Orthorhombic Cr3Co13 from first principles

Cr3Co13 was derived from Fe3Ir13 (Amm2) by replacing Fe by Cr, then replacing Ir by Co.

Method
We optimised the atoms and lattice with plane-wave PBEsol, keeping the symmetry. For comparison we relaxed it with the machine-learned potential PET-OMat-S.

Computing times, on virtual CPUs of a shared AMD EPYC server
Method | k-points | One run
PBEsol | 4×6×6 | 2.4 min on 2 CPUs
PET-OMat-S | n/a | under 1 s on 1 CPU
PBEsol+DMFT (w2dynamics) | 8×8×6 | not given
One run is the wall time to compute the 16-atom cell from scratch, at fixed geometry with those k-points, plus any analysis of its bands, orbitals and charges, which differs between methods. DMFT's k-points and times are for primitive cells, which can have fewer atoms, and one run covers its bands and all the iterations of its loop.

The spins were started parallel, and another order may lie lower.

Structure
{"space_group": "Amm2 (No. 38)", "abc_angstrom": [6.898, 6.892, 6.926], "angles": [90, 90, 90], "sites": [["Cr", "2a", 0, 0, 0.0126], ["Cr", "4c", 0.2533, 0, 0.7428], ["Co", "2a", 0, 0, 0.4953], ["Co", "2b", 0.5, 0, 0.995], ["Co", "2b", 0.5, 0, 0.501], ["Co", "4c", 0.2494, 0, 0.2486], ["Co", "4d", 0, 0.2563, 0.2479], ["Co", "4e", 0.5, 0.2488, 0.2475], ["Co", "8f", 0.2495, 0.2525, 0.4978]]}

Stability
At 0 K, PET-OMat-S finds no imaginary vibration in a supercell of 64 atoms. In PBEsol it is unstable against its elements.

Properties
Formation energy (eV/atom): PET-OMat-S gives 0.078
Volume per atom (Å³): PET-OMat-S gives 10.80
Bulk modulus (GPa): PET-OMat-S gives 142

r2SCAN in a DFT program has no result, as its electronic state failed the program's own checks. The hybrid HSE06 in a DFT program has no result, as its electronic state failed the program's own checks. Dynamical mean-field theory (PBEsol+DMFT in w2dynamics; U = 7.3 eV and J = 0.88 eV on Co d; U = 4.5 eV and J = 0.7 eV on Cr d) describes the paramagnet at 600 K. Such results depend on U and J. The paramagnet is a Fermi liquid. It has a mass enhancement of 1.7 and no large unscreened d moment.